Relaxed structures: Mg4Sn3

Films of Mg4Sn3 with (100) faces were cut to different thicknesses. Each has the bulk's composition, and bare surfaces. Indices refer to the conventional cell of the ordered crystal (Immm). On the cubic axes of the simpler crystal in which Mg and Sn aren't told apart, (100) is of the type {110}. The in-plane lattice was held at the bulk's, and all atoms relaxed.

The (100) surface of Mg4Sn3 (Immm), 4.9 Å film, relaxed in r2SCAN:
21
Lattice="22.803 0 0 0 4.3304 0 0 0 16.2585" pbc="T T F"
Sn 8.039 2.165 6.545
Sn 14.764 2.165 6.545
Mg 1.669 2.165 6.626
Mg 5.011 2.165 6.56
Sn 11.401 2.165 6.552
Mg 17.792 2.165 6.56
Mg 21.134 2.165 6.626
Sn 0 0 8.129
Sn 3.483 0 8.129
Mg 6.694 0 8.129
Mg 9.785 0 8.129
Mg 13.018 0 8.129
Mg 16.109 0 8.129
Sn 19.32 0 8.129
Mg 1.669 2.165 9.633
Mg 21.134 2.165 9.633
Mg 5.011 2.165 9.698
Sn 8.039 2.165 9.714
Sn 11.401 2.165 9.707
Sn 14.764 2.165 9.714
Mg 17.792 2.165 9.698

The (100) surface of Mg4Sn3 (Immm), 4.9 Å film, relaxed in PBEsol:
21
Lattice="22.6282 0 0 0 4.3369 0 0 0 16.2585" pbc="T T F"
Mg 1.657 2.168 6.619
Mg 4.973 2.168 6.554
Sn 8.005 2.168 6.554
Sn 11.314 2.168 6.563
Sn 14.624 2.168 6.554
Mg 17.655 2.168 6.554
Mg 20.972 2.168 6.619
Sn 0 0 8.129
Sn 3.436 0 8.129
Mg 6.628 0 8.129
Mg 9.708 0 8.129
Mg 12.92 0 8.129
Mg 16 0 8.129
Sn 19.193 0 8.129
Mg 1.657 2.168 9.64
Mg 20.972 2.168 9.64
Mg 4.973 2.168 9.704
Sn 8.005 2.168 9.705
Sn 11.314 2.168 9.696
Sn 14.624 2.168 9.705
Mg 17.655 2.168 9.704

The (100) surface of Mg4Sn3 (Immm), 6.5 Å film, relaxed in r2SCAN:
28
Lattice="22.803 0 0 0 4.3304 0 0 0 17.8877" pbc="T T F"
Sn 11.401 2.165 6.245
Mg 4.896 2.165 6.614
Sn 7.922 2.165 6.625
Sn 14.881 2.165 6.625
Mg 17.907 2.165 6.614
Mg 1.55 2.165 6.993
Mg 21.253 2.165 6.993
Mg 9.777 0 7.575
Mg 13.026 0 7.575
Sn 3.463 0 8.047
Sn 19.34 0 8.047
Mg 6.598 0 8.119
Mg 16.205 0 8.119
Sn 0 0 8.521
Sn 11.401 2.165 9.367
Mg 4.803 2.165 9.768
Sn 7.938 2.165 9.841
Sn 14.865 2.165 9.841
Mg 18 2.165 9.768
Mg 1.624 2.165 10.312
Mg 21.179 2.165 10.312
Mg 9.851 0 10.894
Mg 12.952 0 10.894
Sn 3.479 0 11.262
Mg 6.505 0 11.274
Mg 16.298 0 11.274
Sn 19.324 0 11.262
Sn 0 0 11.643

The (100) surface of Mg4Sn3 (Immm), 6.5 Å film, relaxed in PBEsol:
28
Lattice="22.6282 0 0 0 4.3369 0 0 0 17.8877" pbc="T T F"
Sn 11.314 2.168 6.254
Mg 4.856 2.168 6.635
Sn 7.91 2.168 6.618
Sn 14.719 2.168 6.618
Mg 17.772 2.168 6.635
Mg 1.531 2.168 6.921
Mg 21.098 2.168 6.921
Mg 9.718 0 7.648
Mg 12.91 0 7.648
Sn 3.397 0 8.084
Mg 6.541 0 8.096
Mg 16.087 0 8.096
Sn 19.232 0 8.084
Sn 0 0 8.485
Sn 11.314 2.168 9.403
Mg 4.773 2.168 9.792
Sn 7.918 2.168 9.804
Sn 14.711 2.168 9.804
Mg 17.855 2.168 9.792
Mg 1.596 2.168 10.24
Mg 21.032 2.168 10.24
Mg 9.783 0 10.967
Mg 12.845 0 10.967
Sn 3.405 0 11.27
Mg 6.458 0 11.253
Mg 16.17 0 11.253
Sn 19.224 0 11.27
Sn 0 0 11.634

The (100) surface of Mg4Sn3 (Immm), 8.1 Å film, relaxed in r2SCAN:
35
Lattice="22.803 0 0 0 4.3304 0 0 0 19.5169" pbc="T T F"
Mg 4.964 2.165 6.49
Mg 17.839 2.165 6.49
Sn 8.039 2.165 6.645
Sn 14.764 2.165 6.645
Mg 1.697 2.165 6.676
Sn 11.401 2.165 6.693
Mg 21.106 2.165 6.676
Sn 3.433 0 7.769
Sn 19.37 0 7.769
Sn 0 0 7.903
Mg 6.489 0 8.127
Mg 9.696 0 8.123
Mg 13.106 0 8.123
Mg 16.314 0 8.127
Mg 1.572 2.165 9.758
Mg 4.643 2.165 9.758
Sn 7.788 2.165 9.758
Sn 11.401 2.165 9.758
Sn 15.015 2.165 9.758
Mg 18.16 2.165 9.758
Mg 21.231 2.165 9.758
Mg 6.489 0 11.39
Mg 9.696 0 11.394
Mg 13.106 0 11.394
Mg 16.314 0 11.39
Sn 0 0 11.613
Sn 3.433 0 11.748
Sn 19.37 0 11.748
Mg 1.697 2.165 12.84
Sn 11.401 2.165 12.824
Mg 21.106 2.165 12.84
Sn 8.039 2.165 12.872
Sn 14.764 2.165 12.872
Mg 4.964 2.165 13.027
Mg 17.839 2.165 13.027

The (100) surface of Mg4Sn3 (Immm), 8.1 Å film, relaxed in PBEsol:
35
Lattice="22.6282 0 0 0 4.3369 0 0 0 19.5169" pbc="T T F"
Mg 4.939 2.168 6.514
Mg 17.689 2.168 6.514
Mg 1.667 2.168 6.646
Sn 8.045 2.168 6.586
Sn 11.314 2.168 6.56
Sn 14.583 2.168 6.586
Mg 20.962 2.168 6.646
Sn 3.39 0 7.892
Sn 19.238 0 7.892
Sn 0 0 7.991
Mg 6.518 0 8.119
Mg 9.687 0 8.063
Mg 12.941 0 8.063
Mg 16.111 0 8.119
Mg 1.623 2.168 9.758
Mg 4.735 2.168 9.758
Sn 7.926 2.168 9.758
Sn 11.314 2.168 9.758
Sn 14.702 2.168 9.758
Mg 17.893 2.168 9.758
Mg 21.005 2.168 9.758
Mg 6.518 0 11.398
Mg 16.111 0 11.398
Sn 0 0 11.526
Mg 9.687 0 11.454
Mg 12.941 0 11.454
Sn 3.39 0 11.625
Sn 19.238 0 11.625
Mg 1.667 2.168 12.871
Sn 8.045 2.168 12.931
Sn 14.583 2.168 12.931
Mg 20.962 2.168 12.871
Mg 4.939 2.168 13.003
Sn 11.314 2.168 12.957
Mg 17.689 2.168 13.003
